Relaxed structures: Al4P3As

The amount of Te in Al4P3As was varied, by putting it in place of one P atom (site 4 of 6) in cells of 48 and 16 atoms. In each cell the atoms and the lattice relaxed.

Te substituting for P (site 4 of 6) in Al4P3As (R3m), 5.56% Te, spin-polarized, relaxed in PBEsol (VASP):
48
Lattice="-5.8705 3.3901 0.0099 -5.8699 -3.389 0.0199 1.8916 1.0921 25.6926" pbc="T T T"
Al -3.916 -0.001 0.043
Al -0.002 -0.001 0.038
Al -7.83 0 0.052
P -5.871 -1.129 0.816
P -1.958 -1.13 0.806
P -3.914 2.259 0.806
Al -5.876 -1.132 3.185
Al -1.962 -1.133 3.176
Al -3.919 2.256 3.176
P -3.918 -2.262 3.948
P -1.961 1.127 3.942
P -5.875 1.128 3.952
Al -3.924 -2.266 6.314
Al -5.881 1.125 6.318
Al -1.967 1.124 6.308
P -7.839 -0.003 7.094
P -3.923 -0.008 7.084
P -0.007 -0.004 7.076
Al -3.93 -0.009 9.44
Al -0.013 -0.007 9.432
Al -7.843 -0.009 9.45
As -5.889 -1.134 10.339
As -1.965 -1.135 10.324
As -3.927 2.246 10.329
Al -1.772 -1.023 12.737
Al -3.948 1.988 12.741
Al -6.123 -1.023 12.751
Te -3.945 -2.278 13.686
P -5.903 1.112 13.702
P -1.989 1.111 13.692
Al -5.92 1.101 16.089
Al -2.007 1.102 16.079
Al -3.965 -2.289 16.366
As -7.834 -0.051 17.025
As -0.091 -0.053 17.005
As -3.962 0.02 17.015
Al -7.877 -0.039 19.496
Al -3.973 -0.023 19.486
Al -0.069 -0.04 19.476
P -5.921 -1.167 20.24
P -2.022 -1.167 20.229
P -3.972 2.235 20.23
Al -5.932 -1.167 22.617
Al -2.022 -1.167 22.607
Al -3.977 2.226 22.607
P -3.975 -2.295 23.379
P -5.933 1.094 23.372
P -2.019 1.094 23.362

Te substituting for P (site 4 of 6) in Al4P3As (R3m), 16.7% Te, spin-polarized, relaxed in PBEsol (VASP):
16
Lattice="-3.922 0 0 -1.961 3.3966 0 1.961 -1.1322 -26.3695" pbc="T T T"
Al -3.922 2.264 -26.306
P -1.961 1.132 -25.551
Al -1.961 1.132 -23.182
P 0 0 -22.421
Al 0 0 -20.056
P -3.922 2.264 -19.288
Al -3.922 2.264 -16.937
As -1.961 1.132 -16.051
Al -1.961 1.132 -13.632
Te 0 0 -12.201
Al 0 0 -9.471
As -3.922 2.264 -8.658
Al -3.922 2.264 -6.169
P -1.961 1.132 -5.442
Al -1.961 1.132 -3.058
P 0 0 -2.311
